Relaxed structures: CdP2

The amount of Au in CdP2 was varied, by putting it in place of one Cd atom in cells of 24 and 12 atoms. In each cell the atoms and the lattice relaxed.

CdP2 (Pna21), relaxed in LDA (VASP):
{"group": "Pna2_1", "cell": {"a": 9.787, "b": 5.342, "c": 5.119}, "sites": [["Cd", "4a", 0.1525, 0.8999, 0.9994], ["P", "4a", 0.0062, 0.2698, 0.849], ["P", "4a", 0.1219, 0.5613, 0.6553]]}

Au substituting for Cd in CdP2 (Pna21), 12.5% Au, relaxed in r2SCAN (our DFT code):
24
Lattice="0.0243 5.4213 5.1626 -0.0393 -5.4162 5.1574 9.8688 0.0576 -0.0142" pbc="T T T"
P 3.639 0.353 0.759
P -0.011 -1.477 1.72
P 4.804 -1.172 1.781
Cd 8.379 0.564 2.535
Cd 3.397 2.217 2.582
P 6.112 -0.291 3.331
P 1.17 -2.39 3.365
P 1.177 3.117 3.493
P 4.935 -4.148 4.395
P 0.097 -3.981 4.417
P 5.01 1.26 4.37
P 0.04 1.482 4.383
Cd 6.417 -2.143 5.138
Cd 1.508 -0.536 5.133
Cd 6.43 3.296 5.16
Au 1.58 4.817 5.199
P 8.708 -2.98 5.938
P 3.751 0.349 5.931
P 8.679 2.427 5.958
P 9.82 -1.411 6.966
P 4.863 -1.193 6.967
Cd 3.427 2.197 7.702
Cd 8.361 0.602 7.753
P 6.097 -0.269 8.544

Au substituting for Cd in CdP2 (Pna21), 12.5% Au, relaxed in PBEsol (our DFT code):
24
Lattice="0.0263 5.3703 5.1276 -0.0403 -5.3633 5.1204 9.7891 0.0603 -0.0132" pbc="T T T"
P 3.596 0.362 0.756
P -0.008 -1.446 1.711
P 4.768 -1.17 1.76
Cd 8.305 0.56 2.527
Cd 3.37 2.196 2.562
P 6.073 -0.297 3.318
P 1.171 -2.363 3.351
P 1.187 3.105 3.475
P 4.968 1.265 4.336
P 0.045 1.458 4.344
P 4.896 -4.093 4.358
P 0.092 -3.969 4.377
Cd 6.373 -2.124 5.102
Cd 1.498 -0.532 5.098
Cd 6.386 3.264 5.125
Au 1.54 4.809 5.161
P 8.627 -2.965 5.905
P 3.708 0.357 5.897
P 8.606 2.401 5.923
P 9.744 -1.385 6.91
P 4.826 -1.197 6.911
Cd 8.29 0.598 7.693
Cd 3.403 2.181 7.651
P 6.062 -0.275 8.487

Au substituting for Cd in CdP2 (Pna21), 25% Au, relaxed in r2SCAN (our DFT code):
12
Lattice="0.1011 -0.0342 -5.0411 -0.0418 -5.4345 -0.0355 -9.8693 -0.0753 0.1906" pbc="T T T"
Cd -3.374 -2.267 -4.987
Au -8.277 -0.688 -4.794
P -6.162 -5.163 -4.314
P -1.071 -3.081 -4.235
P -4.994 -1.28 -3.247
P -9.804 -1.546 -3.107
Cd -1.476 -4.951 -2.498
Cd -6.493 -3.291 -2.537
P -3.714 -0.364 -1.713
P -8.615 -2.427 -1.419
P -4.895 -4.246 -0.746
P -9.754 -4.068 -0.493

Au substituting for Cd in CdP2 (Pna21), 25% Au, relaxed in PBEsol (our DFT code):
12
Lattice="0.0951 -0.0295 -5.0084 -0.0437 -5.3859 -0.0306 -9.7901 -0.0788 0.1794" pbc="T T T"
Cd -3.345 -2.245 -4.955
Au -8.223 -0.673 -4.777
P -6.134 -5.107 -4.274
P -1.076 -3.064 -4.205
P -4.953 -1.28 -3.232
P -9.728 -1.523 -3.101
Cd -1.475 -4.905 -2.483
Cd -6.442 -3.256 -2.519
P -3.674 -0.369 -1.695
P -8.541 -2.401 -1.418
P -4.863 -4.193 -0.741
P -9.676 -4.056 -0.512

Au substituting for Cd in CdP2 (Pna21), 25% Au, relaxed in LDA (VASP):
12
Lattice="0.0985 -0.0324 -4.9816 -0.0456 -5.3477 -0.0339 -9.7161 -0.0822 0.1864" pbc="T T T"
Cd -3.316 -2.236 -4.925
Au -8.157 -0.68 -4.743
P -6.09 -5.064 -4.248
P -1.07 -3.051 -4.18
P -4.91 -1.274 -3.215
P -9.655 -1.516 -3.074
Cd -1.466 -4.876 -2.471
Cd -6.391 -3.228 -2.511
P -3.641 -0.371 -1.677
P -8.468 -2.394 -1.402
P -4.829 -4.157 -0.741
P -9.605 -4.04 -0.505
